Relaxed structures: AgNCO

Hydrostatic pressure was applied to AgNCO. The atoms and the lattice relaxed at each pressure.

AgNCO (P21/m), relaxed in r2SCAN+D3(BJ) (VASP):
{"group": "P2_1/m", "cell": {"a": 3.286, "b": 6.137, "c": 5.596, "beta": 92.7}, "sites": [["Ag", "2a", 0, 0, 0], ["C", "2e", 0.3133, 0.25, 0.5732], ["N", "2e", 0.1925, 0.25, 0.7722], ["O", "2e", 0.44, 0.25, 0.3766]]}

AgNCO (P21/m), relaxed in rev-vdW-DF2 (VASP):
{"group": "P2_1/m", "cell": {"a": 3.332, "b": 6.242, "c": 5.749, "beta": 90.07}, "sites": [["Ag", "2a", 0, 0, 0], ["C", "2e", 0.2947, 0.25, 0.5814], ["N", "2e", 0.154, 0.25, 0.7752], ["O", "2e", 0.4361, 0.25, 0.3899]]}

AgNCO (P21/m), relaxed in HSE06+D3 (VASP):
{"group": "P2_1/m", "cell": {"a": 3.507, "b": 6.502, "c": 5.628, "beta": 92.76}, "sites": [["Ag", "2a", 0, 0, 0], ["C", "2e", 0.294, 0.75, 0.4194], ["N", "2e", 0.1495, 0.75, 0.2221], ["O", "2e", 0.4369, 0.75, 0.6147]]}

AgNCO (P21/m), relaxed in PBEsol+D3(BJ) (SIESTA):
{"group": "P2_1/m", "cell": {"a": 3.146, "b": 5.979, "c": 5.539, "beta": 96.26}, "sites": [["Ag", "2a", 0, 0, 0], ["C", "2e", 0.3345, 0.25, 0.5717], ["N", "2e", 0.2388, 0.25, 0.781], ["O", "2e", 0.4485, 0.25, 0.3697]]}

AgNCO (P21/m), at 1.5 GPa, relaxed in r2SCAN+D3(BJ) (VASP):
{"group": "P2_1/m", "cell": {"a": 3.211, "b": 6.017, "c": 5.552, "beta": 94.02}, "sites": [["Ag", "2a", 0, 0, 0], ["C", "2e", 0.3219, 0.25, 0.5682], ["N", "2e", 0.2054, 0.25, 0.7685], ["O", "2e", 0.4473, 0.25, 0.3705]]}

AgNCO (P21/m), at 1.5 GPa, relaxed in rev-vdW-DF2 (VASP):
{"group": "P2_1/m", "cell": {"a": 3.239, "b": 6.064, "c": 5.672, "beta": 91.92}, "sites": [["Ag", "2a", 0, 0, 0], ["C", "2e", 0.3034, 0.25, 0.5723], ["N", "2e", 0.1673, 0.25, 0.7675], ["O", "2e", 0.4431, 0.25, 0.3791]]}

AgNCO (P21/m), at 1.5 GPa, relaxed in HSE06+D3 (VASP):
{"group": "P2_1/m", "cell": {"a": 3.349, "b": 6.269, "c": 5.552, "beta": 90.46}, "sites": [["Ag", "2a", 0, 0, 0], ["C", "2e", 0.3059, 0.25, 0.572], ["N", "2e", 0.1693, 0.25, 0.77], ["O", "2e", 0.4437, 0.25, 0.3756]]}

AgNCO (P21/m), at 1.5 GPa, relaxed in PBEsol+D3(BJ) (SIESTA):
{"group": "P2_1/m", "cell": {"a": 3.101, "b": 5.883, "c": 5.511, "beta": 97.0}, "sites": [["Ag", "2a", 0, 0, 0], ["C", "2e", 0.3424, 0.25, 0.5678], ["N", "2e", 0.2488, 0.25, 0.7778], ["O", "2e", 0.4576, 0.25, 0.3654]]}

AgNCO (P21/m), at 3 GPa, relaxed in r2SCAN+D3(BJ) (VASP):
{"group": "P2_1/m", "cell": {"a": 3.157, "b": 5.935, "c": 5.513, "beta": 94.82}, "sites": [["Ag", "2a", 0, 0, 0], ["C", "2e", 0.3301, 0.25, 0.5644], ["N", "2e", 0.2165, 0.25, 0.7659], ["O", "2e", 0.455, 0.25, 0.3655]]}

AgNCO (P21/m), at 3 GPa, relaxed in rev-vdW-DF2 (VASP):
{"group": "P2_1/m", "cell": {"a": 3.175, "b": 5.942, "c": 5.635, "beta": 93.26}, "sites": [["Ag", "2a", 0, 0, 0], ["C", "2e", 0.3094, 0.25, 0.5677], ["N", "2e", 0.1784, 0.25, 0.7639], ["O", "2e", 0.447, 0.25, 0.3737]]}

AgNCO (P21/m), at 3 GPa, relaxed in HSE06+D3 (VASP):
{"group": "P2_1/m", "cell": {"a": 3.265, "b": 6.106, "c": 5.512, "beta": 92.97}, "sites": [["Ag", "2a", 0, 0, 0], ["C", "2e", 0.3188, 0.25, 0.5698], ["N", "2e", 0.193, 0.25, 0.7689], ["O", "2e", 0.4496, 0.25, 0.3725]]}

AgNCO (P21/m), at 3 GPa, relaxed in PBEsol+D3(BJ) (SIESTA):
{"group": "P2_1/m", "cell": {"a": 3.06, "b": 5.834, "c": 5.477, "beta": 97.32}, "sites": [["Ag", "2a", 0, 0, 0], ["C", "2e", 0.3499, 0.25, 0.5645], ["N", "2e", 0.257, 0.25, 0.7757], ["O", "2e", 0.467, 0.25, 0.3613]]}

AgNCO (P21/m), at 4.5 GPa, relaxed in r2SCAN+D3(BJ) (VASP):
{"group": "P2_1/m", "cell": {"a": 3.113, "b": 5.868, "c": 5.487, "beta": 95.42}, "sites": [["Ag", "2a", 0, 0, 0], ["C", "2e", 0.3351, 0.25, 0.5613], ["N", "2e", 0.2235, 0.25, 0.7636], ["O", "2e", 0.4599, 0.25, 0.3616]]}

AgNCO (P21/m), at 4.5 GPa, relaxed in rev-vdW-DF2 (VASP):
{"group": "P2_1/m", "cell": {"a": 3.126, "b": 5.856, "c": 5.602, "beta": 94.16}, "sites": [["Ag", "2a", 0, 0, 0], ["C", "2e", 0.3142, 0.25, 0.5639], ["N", "2e", 0.1866, 0.25, 0.761], ["O", "2e", 0.4509, 0.25, 0.369]]}

AgNCO (P21/m), at 4.5 GPa, relaxed in HSE06+D3 (VASP):
{"group": "P2_1/m", "cell": {"a": 3.202, "b": 5.998, "c": 5.484, "beta": 94.54}, "sites": [["Ag", "2a", 0, 0, 0], ["C", "2e", 0.3272, 0.25, 0.5678], ["N", "2e", 0.2089, 0.25, 0.7681], ["O", "2e", 0.4539, 0.25, 0.3698]]}

AgNCO (P21/m), at 4.5 GPa, relaxed in PBEsol+D3(BJ) (SIESTA):
{"group": "P2_1/m", "cell": {"a": 3.023, "b": 5.799, "c": 5.446, "beta": 97.47}, "sites": [["Ag", "2a", 0, 0, 0], ["C", "2e", 0.3562, 0.25, 0.5614], ["N", "2e", 0.2627, 0.25, 0.7735], ["O", "2e", 0.4761, 0.25, 0.3575]]}
